Cubic TaPtAl from first principles

This crystal was built from TaPtGa (F-43m) by replacing Ga by Al.

We optimised the atoms and lattice with plane-wave r2SCAN in VASP, keeping the symmetry. We then ran the hybrid HSE06 (VASP) on the result.

Computing times, on virtual CPUs of a shared Intel Xeon server
Method | k-points | One run
r2SCAN (VASP) | 9×9×9 | not given
HLE17 (VASP) | 9×9×9 | not given
MS2 (GPAW) | 9×9×9 | 76 s on 2 CPUs
DD-r2SCANH (VASP) | 5×5×5 | not given
HSE06 (VASP) | 5×5×5 | not given
RPA@r2SCAN (VASP) | n/a | not given
One run is the wall time to compute the 3-atom cell from scratch, at fixed geometry with those k-points, plus any analysis of its bands, orbitals and charges, which differs between methods. One run of DD-r2SCANH (VASP) leaves out the run for its permittivity. The RPA's time for a cell covers about twenty starts of its program, on the primitive cell and several k-meshes, which count as one run.

Spin-orbit coupling is left out of the gap, though the crystal holds Pt. A mobility here is the drift mobility that phonons alone allow, with no impurities, defects or alloy disorder; a Hall mobility can be 0.6 to 2 times that. It is from the Boltzmann equation at the r2SCAN geometry, with bands fitted to a separate HSE06 run and spin–orbit coupling added. The phonons and couplings are PBEsol's, as the program for them takes no meta-GGA. The phonons are adjusted to match the speeds of sound and zone-centre vibrations of r2SCAN (VASP), and PBEsol's permittivity is lowered by a rule tuned to measured ones. In tests with r2SCAN the mobility was 0.7 to 1.2 times the highest measured one for the purest crystals (Si, Ge, GaAs and InP). Across 33 crystals this ratio was typically 1.3, as it was with PBEsol, and between 0.8 and 5 in four cases out of five. A change of under about 10% can be numerical.

The crystal is cubic, F-43m (No. 216), with a = 6.035 Å. Its sites are Al 4b (0, 0, 1/2); Ta 4a (0, 0, 0); Pt 4c (1/4, 1/4, 1/4).

Property | r2SCAN | HSE06
Band gap (eV) | 0.83 | 1.21
Formation energy (eV/atom) | −0.789 | n/a
Volume per atom (Å³) | 18.32 | n/a
Electron mobility at 300 K (mean over directions), in cm²/(V s) | 1023 | n/a

In r2SCAN the gap is direct; the valence edge is mainly Pt p and Al p; the conduction edge is mainly Ta d. HLE17 in the program VASP disagrees on the band gap, giving 0.20 eV. LDA in the program ABINIT disagrees on the band gap, giving 0.49 eV.

At 0 K, r2SCAN finds no imaginary vibration at the zone centre. The RPA's numerical error is about 5 meV per atom in a crystal with a clear gap and 15 in one without, or at times three times that, so it doesn't resolve smaller differences. In RPA@r2SCAN (VASP), at the r2SCAN geometry, this crystal's formation energy from the elements is −0.690 eV/atom.